Computed properties of In2Ga5Sb7 (Cm)

The starting structure is that of GaSb (F-43m), with 2/7 of the Ga replaced by In in one ordered arrangement.

Method
The geometry is from r2SCAN (our DFT code, 500 eV cutoff) under symmetry constraints. Values from PBEsol (our DFT code) and the machine-learned potential PET-OMat-S follow a separate relaxation.

Computing times, on virtual CPUs of a shared AMD EPYC server
Method | k-points | One run
r2SCAN (our DFT code) | 6×6×2 | 2.7 min on 2 CPUs
r2SCAN (VASP) | 6×6×2 | not given
PBEsol (our DFT code) | 6×6×2 | 3.6 min on 1 CPU
r2SCAN+SOC (our DFT code) | 6×6×2 | 89 s on 8 CPUs
HSE06 (our DFT code) | 3×3×1 | 70 s on 2 CPUs
PET-OMat-S | n/a | under 1 s on 1 CPU
One run is the wall time to compute the 14-atom cell from scratch, at fixed geometry with those k-points, plus any analysis of its bands, orbitals and charges, which differs between methods. Semilocal runs correct the energies, forces and stresses of HSE06 (our DFT code) for a coarse k-mesh, and a single run's time leaves them out.

The hardness isn't simulated, but is estimated as 0.151 times the shear modulus, by Teter's empirical rule. In tests on known covalent crystals, that was typically within 20% of the measured hardness, and at times 50% off. It leaves out the hardening of real samples by alloying, dopants and other defects.

Structure
data_In2Ga5Sb7
_symmetry_space_group_name_H-M 'Cm'
_symmetry_Int_Tables_number 8
_cell_length_a 14.639
_cell_length_b 4.42
_cell_length_c 13.291
_cell_angle_alpha 90
_cell_angle_beta 95.78
_cell_angle_gamma 90
loop_
_atom_site_label
_atom_site_fract_x
_atom_site_fract_y
_atom_site_fract_z
Ga1 0.5699 0 0.2965
Ga2 0.8555 0 0.4339
Ga3 0.1416 0 0.5714
Ga4 0.4284 0 0.709
Ga5 0.7161 0 0.8465
In1 0.0029 0 0.9969
In2 0.2843 0 0.1451
Sb1 0.1861 0 0.9508
Sb2 0.4718 0 0.1178
Sb3 0.7451 0 0.2627
Sb4 0.0322 0 0.3981
Sb5 0.3191 0 0.5363
Sb6 0.6056 0 0.6745
Sb7 0.8912 0 0.8104

Properties
Property | Method and value
Formation energy (eV/atom) | r2SCAN gives −0.224, PBEsol gives −0.097, PET-OMat-S gives −0.123
Bulk modulus (GPa) | PBEsol gives 48, PET-OMat-S gives 40
Vickers hardness estimate (GPa) | PBEsol gives 4.0, PET-OMat-S gives 3.6
Shear modulus (GPa) | PBEsol gives 27, PET-OMat-S gives 24

Stability
At 0 K, PBEsol finds no imaginary vibration at the zone centre.